Ta3Nb4Ru6 (R-3m)

This crystal was derived from Ta3Nb4Co6 (R-3m) by replacing Co by Ru.

How was it computed?
Structure relaxed by r2SCAN in the program VASP. Relaxed separately: PBEsol (Quantum ESPRESSO) and the machine-learned potential PET-OMat-S.

Computing times, on virtual CPUs of a shared Intel Xeon server
Method | k-points | One run
r2SCAN (VASP) | 8×8×8 | not given
PBEsol (Quantum ESPRESSO) | 8×8×8 | 4.9 min on 16 CPUs
PET-OMat-S | n/a | under 1 s on 1 CPU
One run is the wall time to compute the 13-atom cell from scratch, at fixed geometry with those k-points, plus any analysis of its bands, orbitals and charges, which differs between methods.

The density of states is a broadened average over interpolated bands, and can be 20% or more from the value at the Fermi level itself.

What does the calculation predict?
Method | Formation energy (eV/atom) | Volume per atom (Å³) | Bulk modulus (GPa) | Density of states within 0.4 eV of E_F (states/eV per atom)
r2SCAN | −0.245 | 16.20 | n/a | 0.97
PBEsol | −0.209 | 15.86 | n/a | 1.01
PET-OMat-S | −0.203 | 16.45 | 223 | n/a

It has no band gap in r2SCAN, and the states at the Fermi level are mainly Ru d and Nb d.

What is known of its stability?
At 0 K, PET-OMat-S finds no imaginary vibration in a supercell of 52 atoms.

Where are the atoms?
The crystal is trigonal (R-3m). Its primitive cell in extended XYZ format, in Å:
13
Lattice="5.2794 0 0 2.6397 -4.5721 0 0 3.0481 -8.7248" pbc="T T T"
Ru 3.978 -0.752 -6.664
Ru 3.941 -0.772 -2.061
Ru 6.581 -0.752 -6.664
Ru 1.338 -0.772 -2.061
Ru 5.279 1.503 -6.664
Ru 2.64 -3.027 -2.061
Nb 2.64 1.524 -8.374
Nb 5.279 -3.048 -0.351
Nb 2.64 1.524 -5.649
Nb 5.279 -3.048 -3.076
Ta 0 0 0
Ta 2.64 -1.524 -4.33
Ta 5.279 0 -4.395